Relaxed structures: Co2NiGa3

Films of Co2NiGa3 with (110) faces were cut to different thicknesses. Each has the bulk's composition, and bare surfaces. The in-plane lattice was held at the bulk's, and all atoms relaxed.

The (110) surface of Co2NiGa3 (P4/mmm), 3.9 Å film, spin-polarized, relaxed in r2SCAN:
12
Lattice="9.0893 0 0 0 3.9241 0 0 0 14.9671" pbc="T T F"
Ga 1.382 0 6.307
Ga 7.707 0 6.307
Ga 4.545 0 6.435
Ni 0 1.962 6.545
Co 2.919 1.962 6.561
Co 6.171 1.962 6.561
Ni 0 0 8.422
Co 2.919 0 8.406
Co 6.171 0 8.406
Ga 4.545 1.962 8.532
Ga 1.382 1.962 8.661
Ga 7.707 1.962 8.661

The (110) surface of Co2NiGa3 (P4/mmm), 3.9 Å film, spin-polarized, relaxed in PBEsol:
12
Lattice="8.9961 0 0 0 3.9343 0 0 0 14.9671" pbc="T T F"
Ga 1.454 0 6.333
Ga 7.542 0 6.333
Ga 4.498 0 6.368
Ni 0 1.967 6.575
Co 2.959 1.967 6.639
Co 6.037 1.967 6.639
Co 2.959 0 8.328
Co 6.037 0 8.328
Ni 0 0 8.392
Ga 1.454 1.967 8.634
Ga 4.498 1.967 8.6
Ga 7.542 1.967 8.634

The (110) surface of Co2NiGa3 (P4/mmm), 5.9 Å film, relaxed in r2SCAN:
18
Lattice="9.0893 0 0 0 3.9241 0 0 0 16.9342" pbc="T T F"
Ga 1.547 0 6.358
Ga 4.545 0 6.371
Ga 7.542 0 6.358
Ni 0 1.962 6.628
Co 3.037 1.962 6.595
Co 6.052 1.962 6.595
Ni 0 0 8.467
Co 3.042 0 8.467
Co 6.047 0 8.467
Ga 1.547 1.962 8.467
Ga 4.545 1.962 8.467
Ga 7.542 1.962 8.467
Ni 0 1.962 10.306
Co 3.037 1.962 10.339
Co 6.052 1.962 10.339
Ga 1.547 0 10.576
Ga 4.545 0 10.563
Ga 7.542 0 10.576

The (110) surface of Co2NiGa3 (P4/mmm), 5.9 Å film, relaxed in PBEsol:
18
Lattice="8.9961 0 0 0 3.9343 0 0 0 16.9342" pbc="T T F"
Ga 1.537 0 6.349
Ga 7.459 0 6.349
Ga 4.498 0 6.359
Ni 0 1.967 6.62
Co 3.004 1.967 6.596
Co 5.992 1.967 6.596
Ni 0 0 8.467
Co 3.008 0 8.467
Co 5.988 0 8.467
Ga 1.531 1.967 8.467
Ga 4.498 1.967 8.467
Ga 7.465 1.967 8.467
Ni 0 1.967 10.315
Co 3.004 1.967 10.338
Co 5.992 1.967 10.338
Ga 1.537 0 10.586
Ga 4.498 0 10.575
Ga 7.459 0 10.586

The (110) surface of Co2NiGa3 (P4/mmm), 7.9 Å film, spin-polarized, relaxed in r2SCAN:
24
Lattice="9.0893 0 0 0 3.9241 0 0 0 18.9013" pbc="T T F"
Ga 1.503 0 6.339
Ga 7.586 0 6.339
Ga 4.545 0 6.372
Co 3.012 1.962 6.493
Co 6.078 1.962 6.493
Ni 0 1.962 6.626
Ga 1.57 1.962 8.439
Ga 4.545 1.962 8.429
Ga 7.519 1.962 8.439
Ni 0 0 8.527
Co 3.042 0 8.483
Co 6.047 0 8.483
Ni 0 1.962 10.374
Co 3.042 1.962 10.419
Co 6.047 1.962 10.419
Ga 1.57 0 10.462
Ga 4.545 0 10.472
Ga 7.519 0 10.462
Ni 0 0 12.275
Co 3.012 0 12.408
Co 6.078 0 12.408
Ga 4.545 1.962 12.529
Ga 1.503 1.962 12.562
Ga 7.586 1.962 12.562

The (110) surface of Co2NiGa3 (P4/mmm), 7.9 Å film, spin-polarized, relaxed in PBEsol:
24
Lattice="8.9961 0 0 0 3.9343 0 0 0 18.9013" pbc="T T F"
Ga 1.528 0 6.336
Ga 4.498 0 6.335
Ga 7.468 0 6.336
Ni 0 1.967 6.616
Co 3 1.967 6.557
Co 5.996 1.967 6.557
Ga 1.549 1.967 8.448
Ga 4.498 1.967 8.44
Ga 7.447 1.967 8.448
Ni 0 0 8.514
Co 3.02 0 8.503
Co 5.976 0 8.503
Ni 0 1.967 10.387
Co 3.02 1.967 10.398
Co 5.976 1.967 10.398
Ga 1.549 0 10.454
Ga 4.498 0 10.461
Ga 7.447 0 10.454
Ni 0 0 12.285
Co 3 0 12.344
Co 5.996 0 12.344
Ga 1.528 1.967 12.566
Ga 4.498 1.967 12.567
Ga 7.468 1.967 12.566
